Relaxed structures: TiMnPd6

One point defect at a time was put into TiMnPd6: Ti vacancy; Pd vacancy (next to 8 Pd and 4 Ti). The perfect cell has 32 atoms. Its lattice was held, and the atoms relaxed.

A neutral Ti vacancy in TiMnPd6 (P4/mmm), 32-atom cell, spin-polarized, relaxed in r2SCAN (VASP):
{"group": "I4/mmm", "cell": {"a": 7.794, "c": 15.669}, "sites": [["Mn", "4d", 0, 0.5, 0.25], ["Mn", "4e", 0, 0, 0.2493], ["Pd", "8f", 0.25, 0.25, 0.25], ["Pd", "8h", 0.2495, 0.2495, 0], ["Pd", "16n", 0, 0.2494, 0.3774], ["Pd", "16n", 0, 0.2507, 0.1232], ["Ti", "2b", 0, 0, 0.5], ["Ti", "4c", 0, 0.5, 0]]}

A neutral Ti vacancy in TiMnPd6 (P4/mmm), 32-atom cell, spin-polarized, relaxed in PBEsol (VASP):
{"group": "I4/mmm", "cell": {"a": 7.708, "c": 15.498}, "sites": [["Mn", "4d", 0, 0.5, 0.25], ["Mn", "4e", 0, 0, 0.2491], ["Pd", "8f", 0.25, 0.25, 0.25], ["Pd", "8h", 0.249, 0.249, 0], ["Pd", "16n", 0, 0.2497, 0.3764], ["Pd", "16n", 0, 0.2504, 0.124], ["Ti", "2b", 0, 0, 0.5], ["Ti", "4c", 0, 0.5, 0]]}

A neutral Pd vacancy (next to 8 Pd and 4 Ti) in TiMnPd6 (P4/mmm), 32-atom cell, spin-polarized, relaxed in r2SCAN (VASP):
{"group": "I4/mmm", "cell": {"a": 7.794, "c": 15.669}, "sites": [["Mn", "8f", 0.25, 0.25, 0.25], ["Pd", "2b", 0, 0, 0.5], ["Pd", "4c", 0, 0.5, 0], ["Pd", "4d", 0, 0.5, 0.25], ["Pd", "4e", 0, 0, 0.2485], ["Pd", "16n", 0, 0.2449, 0.1183], ["Pd", "16n", 0, 0.251, 0.3772], ["Ti", "8h", 0.2482, 0.2482, 0]]}

A neutral Pd vacancy (next to 8 Pd and 4 Ti) in TiMnPd6 (P4/mmm), 32-atom cell, spin-polarized, relaxed in PBEsol (VASP):
{"group": "I4/mmm", "cell": {"a": 7.708, "c": 15.498}, "sites": [["Mn", "8f", 0.25, 0.25, 0.25], ["Pd", "2a", 0, 0, 0], ["Pd", "4c", 0, 0.5, 0], ["Pd", "4d", 0, 0.5, 0.25], ["Pd", "4e", 0, 0, 0.2512], ["Pd", "16n", 0, 0.2455, 0.38], ["Pd", "16n", 0, 0.2509, 0.1237], ["Ti", "8h", 0.2474, 0.2474, 0.5]]}
